Crystal record: Sr2GaVO6 (Fm-3m)

This crystal was modelled from Ba2GaVO6 (C2/m; itself made from BaPbO3 by substitution) by replacing Ba by Sr.

How was it computed?
We optimised the atoms and lattice with plane-wave PBEsol in VASP, keeping the symmetry. We then ran PBEsol+U (Quantum ESPRESSO; U = 2.25 eV on V 3d with atomic projectors) on the result.

Where are the atoms?
The crystal is cubic (Fm-3m). Its primitive cell in POSCAR format:
Sr2GaVO6
1.0
4.7046 -2.7163 0.0311
4.7046 2.7163 0.0311
-3.1658 0 4.4148
O V Ga Sr
6 1 1 2
Direct
0.2438 0.7562 0.2562
0.7562 0.7562 0.2562
0.2438 0.2438 0.7438
0.7562 0.2438 0.2562
0.7562 0.2438 0.7438
0.2438 0.7562 0.7438
0 0 0.5
0.5 0.5 0
0.75 0.75 0.75
0.25 0.25 0.25

V has 6 O at 1.87 Å; Ga has 6 O at 1.97 Å.

What is known of its stability?
At 0 K, PBEsol finds it unstable, with imaginary vibration at the zone centre (down to 26i cm⁻¹).

What does the calculation predict?
Property | PBEsol | PBEsol+U
Band gap (eV) | 1.43 | 1.49
Formation energy (eV/atom) | −2.660 | n/a
Volume per atom (Å³) | 11.34 | n/a
Mean static permittivity | 58.6 | n/a
Harmonic-mean electron mass (m_e) | n/a | 1.583
Mean electronic permittivity | 6.34 | n/a

In PBEsol the gap is indirect; the valence edge is mainly O p; the conduction edge is mainly V d.

Computing times, on virtual CPUs of a shared server
Method | k-points | One run
PBEsol (VASP) | 6×6×6 | not given
PBEsol+U (Quantum ESPRESSO) | 6×6×6 | 4.3 min on 1 CPU
TPSS (VASP) | 6×6×6 | not given
One run is the wall time to compute the 10-atom cell from scratch, at fixed geometry with those k-points, plus any analysis of its bands, orbitals and charges, which differs between methods.